Relaxed structures: Al3B3N4P2

In Al3B3N4P2, every P atom was replaced by As or Sb. Each began in the structure of Al3B3N4P2, and the atoms and the lattice relaxed within its symmetry.

Al3B3N4P2 (Cm), unstable to distortion according to a learned potential, relaxed in LDA (VASP):
{"group": "Cm", "cell": {"a": 13.135, "b": 2.8, "c": 8.608, "beta": 116.78}, "sites": [["Al", "2a", 0.2157, 0.5, 0.2896], ["Al", "2a", 0.2284, 0.5, 0.9944], ["Al", "2a", 0.2456, 0, 0.6366], ["B", "2a", 0.0325, 0, 0.5477], ["B", "2a", 0.0336, 0, 0.0036], ["B", "2a", 0.3984, 0, 0.2949], ["N", "2a", 0.0864, 0.5, 0.0551], ["N", "2a", 0.228, 0, 0.4232], ["N", "2a", 0.286, 0, 0.1531], ["N", "2a", 0.4473, 0.5, 0.3698], ["P", "2a", 0.0964, 0.5, 0.6925], ["P", "2a", 0.3684, 0.5, 0.8729]]}
